Relaxed structures: In2BiSbS2

A uniaxial stress strained In2BiSbS2 along [010]. Positive strain is tensile. Indices refer to the conventional cell of the ordered crystal (Cm). The atoms and the rest of the lattice relaxed, so that the only stress is the imposed one.

In2BiSbS2 (Cm), relaxed in vdW-DF3-opt1 (Quantum ESPRESSO):
{"group": "Cm", "cell": {"a": 12.278, "b": 4.055, "c": 7.703, "beta": 116.25}, "sites": [["Bi", "2a", 0.3522, 0.5, 0.5539], ["In", "2a", 0.1662, 0, 0.0912], ["In", "2a", 0.3298, 0.5, 0.909], ["S", "2a", 0.1059, 0.5, 0.8625], ["S", "2a", 0.3895, 0, 0.1384], ["Sb", "2a", 0.1564, 0, 0.445]]}

In2BiSbS2 (Cm), relaxed in HSE06+D3(BJ) (our DFT code):
{"group": "Cm", "cell": {"a": 12.189, "b": 4.018, "c": 7.505, "beta": 117.15}, "sites": [["Bi", "2a", 0.1479, 0, 0.4475], ["In", "2a", 0.1675, 0, 0.0854], ["In", "2a", 0.3364, 0.5, 0.9144], ["S", "2a", 0.1106, 0.5, 0.8538], ["S", "2a", 0.3936, 0, 0.1451], ["Sb", "2a", 0.3439, 0.5, 0.5538]]}

In2BiSbS2 (Cm), -1% uniaxial strain along [010], relaxed in r2SCAN+D3(BJ) (our DFT code):
{"group": "Cm", "cell": {"a": 12.28, "b": 3.997, "c": 7.898, "beta": 112.98}, "sites": [["Bi", "2a", 0.3503, 0.5, 0.5532], ["In", "2a", 0.1723, 0, 0.1037], ["In", "2a", 0.323, 0.5, 0.8962], ["S", "2a", 0.1091, 0.5, 0.8857], ["S", "2a", 0.3856, 0, 0.1149], ["Sb", "2a", 0.1597, 0, 0.4462]]}

In2BiSbS2 (Cm), -1% uniaxial strain along [010], relaxed in rVV10 (our DFT code):
{"group": "Cm", "cell": {"a": 12.416, "b": 4.093, "c": 7.947, "beta": 115.4}, "sites": [["Bi", "2a", 0.3523, 0.5, 0.5561], ["In", "2a", 0.1681, 0, 0.0953], ["In", "2a", 0.3282, 0.5, 0.9052], ["S", "2a", 0.1059, 0.5, 0.8702], ["S", "2a", 0.3894, 0, 0.1309], ["Sb", "2a", 0.1562, 0, 0.4423]]}

In2BiSbS2 (Cm), -1% uniaxial strain along [010], relaxed in vdW-DF3-opt1 (Quantum ESPRESSO):
{"group": "Cm", "cell": {"a": 12.241, "b": 4.016, "c": 7.74, "beta": 115.34}, "sites": [["Bi", "2a", 0.3525, 0.5, 0.5532], ["In", "2a", 0.167, 0, 0.0943], ["In", "2a", 0.3289, 0.5, 0.9059], ["S", "2a", 0.1059, 0.5, 0.8658], ["S", "2a", 0.3894, 0, 0.1351], ["Sb", "2a", 0.1564, 0, 0.4458]]}

In2BiSbS2 (Cm), -1% uniaxial strain along [010], relaxed in HSE06+D3(BJ) (our DFT code):
{"group": "Cm", "cell": {"a": 12.082, "b": 3.978, "c": 7.57, "beta": 115.53}, "sites": [["Bi", "2a", 0.3527, 0.5, 0.551], ["In", "2a", 0.1655, 0, 0.0921], ["In", "2a", 0.33, 0.5, 0.9078], ["S", "2a", 0.106, 0.5, 0.8629], ["S", "2a", 0.3894, 0, 0.138], ["Sb", "2a", 0.1564, 0, 0.4482]]}

In2BiSbS2 (Cm), -2% uniaxial strain along [010], relaxed in r2SCAN+D3(BJ) (our DFT code):
{"group": "Cm", "cell": {"a": 12.272, "b": 3.956, "c": 7.915, "beta": 112.36}, "sites": [["Bi", "2a", 0.3504, 0.5, 0.5523], ["In", "2a", 0.1723, 0, 0.105], ["In", "2a", 0.3231, 0.5, 0.895], ["S", "2a", 0.1093, 0.5, 0.8864], ["S", "2a", 0.3855, 0, 0.1144], ["Sb", "2a", 0.1596, 0, 0.4469]]}

In2BiSbS2 (Cm), -2% uniaxial strain along [010], relaxed in rVV10 (our DFT code):
{"group": "Cm", "cell": {"a": 12.401, "b": 4.052, "c": 7.97, "beta": 114.71}, "sites": [["Bi", "2a", 0.3524, 0.5, 0.5554], ["In", "2a", 0.1682, 0, 0.0971], ["In", "2a", 0.3279, 0.5, 0.9034], ["S", "2a", 0.1061, 0.5, 0.8715], ["S", "2a", 0.3893, 0, 0.1296], ["Sb", "2a", 0.1561, 0, 0.4429]]}

In2BiSbS2 (Cm), -2% uniaxial strain along [010], relaxed in vdW-DF3-opt1 (Quantum ESPRESSO):
{"group": "Cm", "cell": {"a": 12.202, "b": 3.975, "c": 7.778, "beta": 114.42}, "sites": [["Bi", "2a", 0.3527, 0.5, 0.5523], ["In", "2a", 0.1677, 0, 0.0974], ["In", "2a", 0.3281, 0.5, 0.9028], ["S", "2a", 0.1059, 0.5, 0.8692], ["S", "2a", 0.3893, 0, 0.1318], ["Sb", "2a", 0.1564, 0, 0.4467]]}

In2BiSbS2 (Cm), -2% uniaxial strain along [010], relaxed in HSE06+D3(BJ) (our DFT code):
{"group": "Cm", "cell": {"a": 12.016, "b": 3.938, "c": 7.617, "beta": 114.3}, "sites": [["Bi", "2a", 0.3532, 0.5, 0.5497], ["In", "2a", 0.1665, 0, 0.0964], ["In", "2a", 0.3288, 0.5, 0.9034], ["S", "2a", 0.1058, 0.5, 0.8679], ["S", "2a", 0.3893, 0, 0.1329], ["Sb", "2a", 0.1565, 0, 0.4497]]}

In2BiSbS2 (Cm), -3% uniaxial strain along [010], relaxed in r2SCAN+D3(BJ) (our DFT code):
{"group": "Cm", "cell": {"a": 12.274, "b": 3.916, "c": 7.923, "beta": 111.85}, "sites": [["Bi", "2a", 0.3504, 0.5, 0.5514], ["In", "2a", 0.172, 0, 0.1057], ["In", "2a", 0.3234, 0.5, 0.8944], ["S", "2a", 0.1095, 0.5, 0.8859], ["S", "2a", 0.3853, 0, 0.115], ["Sb", "2a", 0.1594, 0, 0.4475]]}

In2BiSbS2 (Cm), -3% uniaxial strain along [010], relaxed in rVV10 (our DFT code):
{"group": "Cm", "cell": {"a": 12.376, "b": 4.01, "c": 8.0, "beta": 113.96}, "sites": [["Bi", "2a", 0.3526, 0.5, 0.5546], ["In", "2a", 0.1686, 0, 0.0993], ["In", "2a", 0.3275, 0.5, 0.9012], ["S", "2a", 0.1062, 0.5, 0.8737], ["S", "2a", 0.3891, 0, 0.1275], ["Sb", "2a", 0.156, 0, 0.4436]]}

In2BiSbS2 (Cm), -3% uniaxial strain along [010], relaxed in vdW-DF3-opt1 (Quantum ESPRESSO):
{"group": "Cm", "cell": {"a": 12.178, "b": 3.935, "c": 7.806, "beta": 113.62}, "sites": [["Bi", "2a", 0.3529, 0.5, 0.5514], ["In", "2a", 0.168, 0, 0.0996], ["In", "2a", 0.3276, 0.5, 0.9005], ["S", "2a", 0.106, 0.5, 0.8714], ["S", "2a", 0.3891, 0, 0.1296], ["Sb", "2a", 0.1564, 0, 0.4475]]}

In2BiSbS2 (Cm), -3% uniaxial strain along [010], relaxed in HSE06+D3(BJ) (our DFT code):
{"group": "Cm", "cell": {"a": 11.978, "b": 3.898, "c": 7.651, "beta": 113.35}, "sites": [["Bi", "2a", 0.3534, 0.5, 0.5486], ["In", "2a", 0.1669, 0, 0.0993], ["In", "2a", 0.3281, 0.5, 0.9004], ["S", "2a", 0.1059, 0.5, 0.871], ["S", "2a", 0.3892, 0, 0.13], ["Sb", "2a", 0.1565, 0, 0.4507]]}

In2BiSbS2 (Cm), -3% uniaxial strain along [010], other dimensions held, relaxed in r2SCAN+D3(BJ) (our DFT code):
{"group": "Cm", "cell": {"a": 12.291, "b": 3.916, "c": 7.878, "beta": 113.64}, "sites": [["Bi", "2a", 0.3514, 0.5, 0.5547], ["In", "2a", 0.1712, 0, 0.1023], ["In", "2a", 0.3243, 0.5, 0.8977], ["S", "2a", 0.108, 0.5, 0.8782], ["S", "2a", 0.3869, 0, 0.1226], ["Sb", "2a", 0.1581, 0, 0.4445]]}

In2BiSbS2 (Cm), -3% uniaxial strain along [010], other dimensions held, relaxed in rVV10 (our DFT code):
{"group": "Cm", "cell": {"a": 12.424, "b": 4.01, "c": 7.926, "beta": 116.01}, "sites": [["Bi", "2a", 0.1468, 0, 0.4429], ["In", "2a", 0.17, 0, 0.0929], ["In", "2a", 0.3334, 0.5, 0.9063], ["S", "2a", 0.1096, 0.5, 0.8612], ["S", "2a", 0.3947, 0, 0.1374], ["Sb", "2a", 0.3456, 0.5, 0.5593]]}

In2BiSbS2 (Cm), -3% uniaxial strain along [010], other dimensions held, relaxed in vdW-DF3-opt1 (Quantum ESPRESSO):
{"group": "Cm", "cell": {"a": 12.279, "b": 3.935, "c": 7.701, "beta": 116.28}, "sites": [["Bi", "2a", 0.1467, 0, 0.4457], ["In", "2a", 0.1684, 0, 0.0904], ["In", "2a", 0.3353, 0.5, 0.9091], ["S", "2a", 0.1098, 0.5, 0.8539], ["S", "2a", 0.3944, 0, 0.1447], ["Sb", "2a", 0.3455, 0.5, 0.5562]]}

In2BiSbS2 (Cm), -3% uniaxial strain along [010], other dimensions held, relaxed in HSE06+D3(BJ) (our DFT code):
{"group": "Cm", "cell": {"a": 12.193, "b": 3.898, "c": 7.503, "beta": 117.19}, "sites": [["Bi", "2a", 0.3532, 0.5, 0.5531], ["In", "2a", 0.1622, 0, 0.0853], ["In", "2a", 0.3341, 0.5, 0.9151], ["S", "2a", 0.1062, 0.5, 0.8474], ["S", "2a", 0.3899, 0, 0.1539], ["Sb", "2a", 0.1544, 0, 0.4452]]}
